Sn3Si5C4 (P3m1)

The starting structure is that of Si (P6_3/mmc), with 1/3 of the Si replaced by C and 1/4 of the Si replaced by Sn in one ordered arrangement.

PBEsol: plane-wave DFT (GPAW), gave the structure
PET-OMat-S: machine-learned potential, relaxed for itself

Computing times, on virtual CPUs of a shared server
Method | k-points | One run
PBEsol (GPAW) | 11×11×2 | 1.8 min on 4 CPUs
LAK (VASP) | 11×11×2 | not given
PET-OMat-S | n/a | under 1 s on 1 CPU
One run is the wall time to compute the 12-atom cell from scratch, at fixed geometry with those k-points, plus any analysis of its bands, orbitals and charges, which differs between methods.

A machine-learned potential finds that this structure, once disturbed, distorts and gains at least 64 meV per atom. The density of states is a broadened average over interpolated bands, and can be 20% or more from the value at the Fermi level itself. The formation energy's elemental references include diamond-cubic C. The k-mesh alone can make changes of about 3% in the density of states, so its trend here is hardly resolved.

The crystal is trigonal (P3m1). Its primitive cell in fractional coordinates:
a, b, c = 3.307, 3.307, 20.266 Å; α, β, γ = 90°, 90°, 120°
C 0.6667 0.3333 0.2663
C 0.3333 0.6667 0.7423
C 0.3333 0.6667 0.823
C 0.6667 0.3333 0.9469
Si 0.6667 0.3333 0.1774
Si 0.3333 0.6667 0.1164
Si 0.6667 0.3333 0.591
Si 0.6667 0.3333 0.7088
Si 0.6667 0.3333 0.8545
Sn 0.3333 0.6667 0.9891
Sn 0.3333 0.6667 0.3158
Sn 0.3333 0.6667 0.4685

Method | Formation energy (eV/atom) | Volume per atom (Å³) | Density of states within 0.4 eV of E_F (states/eV per atom)
PBEsol | 0.515 | 15.99 | 0.21
PET-OMat-S | 0.526 | 16.48 | n/a

It has no band gap in PBEsol.

At 0 K, PET-OMat-S finds it unstable against strain. In PBEsol it is unstable against its elements.